Relaxed structures: CuAlS2

Hydrostatic pressure was applied to CuAlS2. The atoms and the lattice relaxed at each pressure.

CuAlS2 (I-42d), relaxed in PBEsol (VASP):
{"group": "I-42d", "cell": {"a": 5.258, "c": 10.46}, "sites": [["Al", "4b", 0, 0, 0.5], ["Cu", "4a", 0, 0, 0], ["S", "8d", 0.2478, 0.75, 0.625]]}

CuAlS2 (I-42d), at 2 GPa, relaxed in PBEsol (VASP):
{"group": "I-42d", "cell": {"a": 5.219, "c": 10.395}, "sites": [["Al", "4b", 0, 0, 0.5], ["Cu", "4a", 0, 0, 0], ["S", "8d", 0.2486, 0.75, 0.625]]}

CuAlS2 (I-42d), at 4 GPa, relaxed in PBEsol (VASP):
{"group": "I-42d", "cell": {"a": 5.184, "c": 10.336}, "sites": [["Al", "4b", 0, 0, 0.5], ["Cu", "4a", 0, 0, 0], ["S", "8d", 0.2492, 0.75, 0.625]]}

CuAlS2 (I-42d), at 8 GPa, relaxed in PBEsol (VASP):
{"group": "I-42d", "cell": {"a": 5.122, "c": 10.234}, "sites": [["Al", "4b", 0, 0, 0.5], ["Cu", "4a", 0, 0, 0], ["S", "8d", 0.2497, 0.75, 0.125]]}
